Relaxed structures: Ta2W3Mo3

In Ta2W3Mo3, one Mo atom in 12 (next to 4 Mo, 2 Ta and 2 W) was replaced by Ti or Nb. All runs used one cell of 32 atoms, in which the atoms and the lattice relaxed.

Ta2W3Mo3 (Pmm2), relaxed in HSE06:
{"group": "Pmm2", "cell": {"a": 3.183, "b": 4.496, "c": 9.014}, "sites": [["Mo", "1a", 0, 0, 0.2449], ["Mo", "1d", 0.5, 0.5, 0.2493], ["Mo", "1d", 0.5, 0.5, 0.7516], ["Ta", "1a", 0, 0, 0.7548], ["Ta", "1c", 0.5, 0, 0.4933], ["W", "1b", 0, 0.5, 0.0009], ["W", "1b", 0, 0.5, 0.4983], ["W", "1c", 0.5, 0, 0.0068]]}

Ti substituting for Mo (next to 4 Mo, 2 Ta and 2 W) in Ta2W3Mo3 (Pmm2), 1 in 12, relaxed in r2SCAN:
{"group": "Fmm2", "cell": {"a": 9.0, "b": 12.768, "c": 18.084}, "sites": [["Mo", "4a", 0, 0, 0.6272], ["Mo", "8c", 0, 0.2497, 0.1274], ["Mo", "16e", 0.2486, 0.1253, 0.6254], ["Mo", "16e", 0.2497, 0.1249, 0.8744], ["Ta", "4a", 0, 0, 0.3728], ["Ta", "4a", 0, 0, 0.8726], ["Ta", "8c", 0, 0.1249, 0.5026], ["Ta", "8c", 0, 0.1258, 0.0024], ["Ta", "8c", 0, 0.2497, 0.3723], ["Ti", "4a", 0, 0, 0.1283], ["W", "8b", 0.25, 0.25, 0.0003], ["W", "8b", 0.25, 0.25, 0.2496], ["W", "8c", 0, 0.1246, 0.7473], ["W", "8c", 0, 0.1258, 0.248], ["W", "8d", 0.249, 0, 0.0012], ["W", "8d", 0.249, 0, 0.2491]]}

Ti substituting for Mo (next to 4 Mo, 2 Ta and 2 W) in Ta2W3Mo3 (Pmm2), 1 in 12, relaxed in PBEsol:
{"group": "Fmm2", "cell": {"a": 8.951, "b": 12.69, "c": 17.979}, "sites": [["Mo", "4a", 0, 0, 0.6271], ["Mo", "8c", 0, 0.2498, 0.1272], ["Mo", "16e", 0.2488, 0.1252, 0.6255], ["Mo", "16e", 0.2498, 0.1249, 0.8743], ["Ta", "4a", 0, 0, 0.3728], ["Ta", "4a", 0, 0, 0.8728], ["Ta", "8c", 0, 0.1249, 0.5025], ["Ta", "8c", 0, 0.1257, 0.0024], ["Ta", "8c", 0, 0.2498, 0.3725], ["Ti", "4a", 0, 0, 0.128], ["W", "8b", 0.25, 0.25, 0.0005], ["W", "8b", 0.25, 0.25, 0.2495], ["W", "8c", 0, 0.1246, 0.7474], ["W", "8c", 0, 0.1256, 0.2479], ["W", "8d", 0.2491, 0, 0.249], ["W", "8d", 0.2492, 0, 0.0012]]}

Ti substituting for Mo (next to 4 Mo, 2 Ta and 2 W) in Ta2W3Mo3 (Pmm2), 1 in 12, relaxed in HSE06:
{"group": "Fmm2", "cell": {"a": 8.979, "b": 12.736, "c": 18.034}, "sites": [["Mo", "4a", 0, 0, 0.6274], ["Mo", "8c", 0, 0.2497, 0.1275], ["Mo", "16e", 0.2483, 0.1255, 0.6253], ["Mo", "16e", 0.2496, 0.1249, 0.8744], ["Ta", "4a", 0, 0, 0.3727], ["Ta", "4a", 0, 0, 0.8726], ["Ta", "8c", 0, 0.1249, 0.5029], ["Ta", "8c", 0, 0.1259, 0.0027], ["Ta", "8c", 0, 0.2496, 0.3721], ["Ti", "4a", 0, 0, 0.1287], ["W", "8b", 0.25, 0.25, 0.0003], ["W", "8b", 0.25, 0.25, 0.2495], ["W", "8c", 0, 0.1246, 0.7469], ["W", "8c", 0, 0.1259, 0.2477], ["W", "8d", 0.2489, 0, 0.0014], ["W", "8d", 0.249, 0, 0.2491]]}

Nb substituting for Mo (next to 4 Mo, 2 Ta and 2 W) in Ta2W3Mo3 (Pmm2), 1 in 12, relaxed in r2SCAN:
{"group": "Fmm2", "cell": {"a": 9.015, "b": 12.785, "c": 18.107}, "sites": [["Mo", "4a", 0, 0, 0.6273], ["Mo", "8c", 0, 0.2493, 0.6274], ["Mo", "16e", 0.2484, 0.1255, 0.6254], ["Mo", "16e", 0.2499, 0.125, 0.8743], ["Nb", "4a", 0, 0, 0.1276], ["Ta", "4a", 0, 0, 0.3728], ["Ta", "4a", 0, 0, 0.8726], ["Ta", "8c", 0, 0.1248, 0.5027], ["Ta", "8c", 0, 0.1261, 0.002], ["Ta", "8c", 0, 0.2499, 0.3725], ["W", "8b", 0.25, 0.25, 0.0004], ["W", "8b", 0.25, 0.25, 0.2497], ["W", "8c", 0, 0.1247, 0.7473], ["W", "8c", 0, 0.126, 0.248], ["W", "8d", 0.2497, 0, 0.7498], ["W", "8d", 0.25, 0, 0.0005]]}

Nb substituting for Mo (next to 4 Mo, 2 Ta and 2 W) in Ta2W3Mo3 (Pmm2), 1 in 12, relaxed in PBEsol:
{"group": "Fmm2", "cell": {"a": 8.963, "b": 12.706, "c": 18.01}, "sites": [["Mo", "4a", 0, 0, 0.6271], ["Mo", "8c", 0, 0.2493, 0.6272], ["Mo", "16e", 0.2485, 0.1255, 0.6255], ["Mo", "16e", 0.2499, 0.125, 0.8742], ["Nb", "4a", 0, 0, 0.1274], ["Ta", "4a", 0, 0, 0.3729], ["Ta", "4a", 0, 0, 0.8728], ["Ta", "8c", 0, 0.1248, 0.5026], ["Ta", "8c", 0, 0.126, 0.002], ["Ta", "8c", 0, 0.2499, 0.3727], ["W", "8b", 0.25, 0.25, 0.0005], ["W", "8b", 0.25, 0.25, 0.2496], ["W", "8c", 0, 0.1247, 0.7474], ["W", "8c", 0, 0.1259, 0.248], ["W", "8d", 0.2497, 0, 0.7497], ["W", "8d", 0.25, 0, 0.5006]]}

Nb substituting for Mo (next to 4 Mo, 2 Ta and 2 W) in Ta2W3Mo3 (Pmm2), 1 in 12, relaxed in HSE06:
{"group": "Fmm2", "cell": {"a": 8.994, "b": 12.754, "c": 18.05}, "sites": [["Mo", "4a", 0, 0, 0.6275], ["Mo", "8c", 0, 0.2493, 0.6276], ["Mo", "16e", 0.2482, 0.1256, 0.6254], ["Mo", "16e", 0.2499, 0.125, 0.8742], ["Nb", "4a", 0, 0, 0.1278], ["Ta", "4a", 0, 0, 0.3727], ["Ta", "4a", 0, 0, 0.8725], ["Ta", "8c", 0, 0.1248, 0.503], ["Ta", "8c", 0, 0.1262, 0.0024], ["Ta", "8c", 0, 0.2498, 0.3724], ["W", "8b", 0.25, 0.25, 0.0005], ["W", "8b", 0.25, 0.25, 0.2497], ["W", "8c", 0, 0.1247, 0.7469], ["W", "8c", 0, 0.1261, 0.2476], ["W", "8d", 0.2497, 0, 0.7498], ["W", "8d", 0.2499, 0, 0.0007]]}
